Relaxed structures: Sc3InGaN5

In Sc3InGaN5, every In atom was replaced by Al or Y. Each began in the structure of Sc3InGaN5, and the atoms and the lattice relaxed within its symmetry.

Sc3InGaN5 (Imm2), relaxed in rMS-RPBEl (VASP):
{"group": "Imm2", "cell": {"a": 3.194, "b": 4.565, "c": 15.908}, "sites": [["Ga", "2a", 0, 0, 0.001], ["In", "2a", 0, 0, 0.8002], ["N", "2b", 0, 0.5, 0.1948], ["N", "2b", 0, 0.5, 0.4103], ["N", "2b", 0, 0.5, 0.5977], ["N", "2b", 0, 0.5, 0.8], ["N", "2b", 0, 0.5, 0.9993], ["Sc", "2a", 0, 0, 0.1975], ["Sc", "2a", 0, 0, 0.4027], ["Sc", "2a", 0, 0, 0.5965]]}

Sc3AlGaN5 (Imm2), relaxed in HSE06 (VASP):
{"group": "Imm2", "cell": {"a": 3.078, "b": 4.42, "c": 15.362}, "sites": [["Al", "2a", 0, 0, 0.8006], ["Ga", "2a", 0, 0, 0.9993], ["N", "2b", 0, 0.5, 0.0007], ["N", "2b", 0, 0.5, 0.2076], ["N", "2b", 0, 0.5, 0.3951], ["N", "2b", 0, 0.5, 0.5951], ["N", "2b", 0, 0.5, 0.7997], ["Sc", "2a", 0, 0, 0.2018], ["Sc", "2a", 0, 0, 0.3999], ["Sc", "2a", 0, 0, 0.6002]]}

Sc3AlGaN5 (Imm2), relaxed in PBEsol (VASP):
{"group": "Imm2", "cell": {"a": 3.072, "b": 4.413, "c": 15.315}, "sites": [["Al", "2a", 0, 0, 0.8005], ["Ga", "2a", 0, 0, 0.9994], ["N", "2b", 0, 0.5, 0.0007], ["N", "2b", 0, 0.5, 0.2071], ["N", "2b", 0, 0.5, 0.3947], ["N", "2b", 0, 0.5, 0.5957], ["N", "2b", 0, 0.5, 0.7998], ["Sc", "2a", 0, 0, 0.2015], ["Sc", "2a", 0, 0, 0.4001], ["Sc", "2a", 0, 0, 0.6006]]}

Sc3AlGaN5 (Imm2), relaxed in r2SCAN (VASP):
{"group": "Imm2", "cell": {"a": 3.085, "b": 4.433, "c": 15.399}, "sites": [["Al", "2a", 0, 0, 0.8007], ["Ga", "2a", 0, 0, 0.9994], ["N", "2b", 0, 0.5, 0.0008], ["N", "2b", 0, 0.5, 0.208], ["N", "2b", 0, 0.5, 0.3946], ["N", "2b", 0, 0.5, 0.5948], ["N", "2b", 0, 0.5, 0.7997], ["Sc", "2a", 0, 0, 0.2018], ["Sc", "2a", 0, 0, 0.4], ["Sc", "2a", 0, 0, 0.6003]]}

Sc3AlGaN5 (Imm2), relaxed in rMS-RPBEl (VASP):
{"group": "Imm2", "cell": {"a": 3.107, "b": 4.461, "c": 15.519}, "sites": [["Al", "2a", 0, 0, 0.8005], ["Ga", "2a", 0, 0, 0.9991], ["N", "2b", 0, 0.5, 0.0007], ["N", "2b", 0, 0.5, 0.2076], ["N", "2b", 0, 0.5, 0.3943], ["N", "2b", 0, 0.5, 0.5954], ["N", "2b", 0, 0.5, 0.7999], ["Sc", "2a", 0, 0, 0.202], ["Sc", "2a", 0, 0, 0.4002], ["Sc", "2a", 0, 0, 0.6002]]}

Sc3YGaN5 (Imm2), relaxed in PBEsol (VASP):
{"group": "Imm2", "cell": {"a": 3.179, "b": 4.589, "c": 15.805}, "sites": [["Ga", "2a", 0, 0, 0.0013], ["N", "2b", 0, 0.5, 0.1934], ["N", "2b", 0, 0.5, 0.4111], ["N", "2b", 0, 0.5, 0.5971], ["N", "2b", 0, 0.5, 0.7998], ["N", "2b", 0, 0.5, 0.9992], ["Sc", "2a", 0, 0, 0.1949], ["Sc", "2a", 0, 0, 0.4049], ["Sc", "2a", 0, 0, 0.5961], ["Y", "2a", 0, 0, 0.8021]]}

Sc3YGaN5 (Imm2), relaxed in r2SCAN (VASP):
{"group": "Imm2", "cell": {"a": 3.198, "b": 4.619, "c": 15.926}, "sites": [["Ga", "2a", 0, 0, 0.0012], ["N", "2b", 0, 0.5, 0.1935], ["N", "2b", 0, 0.5, 0.4117], ["N", "2b", 0, 0.5, 0.5965], ["N", "2b", 0, 0.5, 0.7997], ["N", "2b", 0, 0.5, 0.9993], ["Sc", "2a", 0, 0, 0.1948], ["Sc", "2a", 0, 0, 0.4053], ["Sc", "2a", 0, 0, 0.596], ["Y", "2a", 0, 0, 0.8021]]}
